Relaxed structures: Ni3S2

In Ni3S2, every Ni atom was replaced by Mg or V. Each began in the structure of Ni3S2, and the atoms and the lattice relaxed within its symmetry.

Ni3S2 (R32), relaxed in PBEsol (VASP):
{"group": "R32", "cell": {"a": 5.638, "c": 7.005}, "sites": [["Ni", "9e", 0, 0.7446, 0.5], ["S", "6c", 0, 0, 0.2531]]}

Ni3S2 (R32), relaxed in LDA (CP2K):
{"group": "R32", "cell": {"a": 5.581, "c": 6.896}, "sites": [["Ni", "9e", 0, 0.7453, 0.5], ["S", "6c", 0, 0, 0.2502]]}

Mg3S2 (R32), unstable to distortion according to a learned potential, relaxed in LDA (CP2K):
{"group": "R32", "cell": {"a": 6.085, "c": 9.705}, "sites": [["Mg", "9e", 0, 0.6563, 0.5], ["S", "6c", 0, 0, 0.331]]}

V3S2 (R32), relaxed in PBEsol (VASP):
{"group": "R32", "cell": {"a": 5.102, "c": 9.21}, "sites": [["S", "6c", 0, 0, 0.3294], ["V", "9e", 0, 0.6637, 0.5]]}

V3S2 (R32), held on the lattice of Ni3S2, relaxed in PBEsol (VASP):
{"group": "R32", "cell": {"a": 5.638, "c": 7.005}, "sites": [["S", "6c", 0, 0, 0.27], ["V", "9e", 0, 0.7168, 0.5]]}

V3S2 (R32), held on the lattice of Ni3S2, relaxed in LDA (CP2K):
{"group": "R32", "cell": {"a": 5.582, "c": 6.896}, "sites": [["S", "6c", 0, 0, 0.2531], ["V", "9e", 0, 0.7291, 0.5]]}
